Tetragonal CaAgAs2 from first principles

CaAgAs2 was derived from CaAgBi2 (P4/nmm) by replacing Bi by As.

Structure relaxed by PBEsol in a DFT program. Relaxed separately: the hybrid HSE06, the machine-learned potential PET-MAD-S 1.6 and r2SCAN.

Computing times, on virtual CPUs of a shared AMD EPYC server
Method | k-points | One run
PBEsol | 9×9×4 | 37 s on 1 CPU
r2SCAN | 9×9×4 | 38 s on 1 CPU
HSE06 | 7×7×3 | 50 s on 4 CPUs
PET-MAD-S 1.6 | n/a | under 1 s on 1 CPU
One run is the wall time to compute the 8-atom cell from scratch, at fixed geometry with those k-points, plus any analysis of its bands, orbitals and charges, which differs between methods.

A machine-learned potential finds that this structure, once disturbed, distorts and gains at least 27 meV per atom. HSE06 tends to make a metal's bands too wide and its moments too large, so a GGA is often nearer to measurement. The density of states is a broadened average over interpolated bands, and can be 20% or more from the value at the Fermi level itself.

Property | PBEsol | HSE06 | PET-MAD-S 1.6 | r2SCAN
Formation energy (eV/atom) | −0.497 | −0.472 | −0.571 | −0.547
Volume per atom (Å³) | 20.48 | 21.85 | 21.54 | 21.68
Density of states at E_F (states/eV per atom) | 0.61 | 0.52 | n/a | 0.66
Highest phonon at Γ (cm⁻¹) | 201 | 180 | 183 | 182

It has no band gap in PBEsol. It has none in HSE06 either.

At 0 K, PBEsol finds it unstable, with imaginary vibration at the zone centre (down to 215i cm⁻¹).

The crystal is tetragonal (P4/nmm). Its primitive cell in extended XYZ format, in Å:
8
Lattice="4.0242 0 0 0 4.0242 0 0 0 10.1171" pbc="T T T"
Ca 2.012 0 2.708
Ca 0 2.012 7.409
Ag 0 0 0
Ag 2.012 2.012 0
As 0 0 5.059
As 2.012 2.012 5.059
As 2.012 0 8.355
As 0 2.012 1.762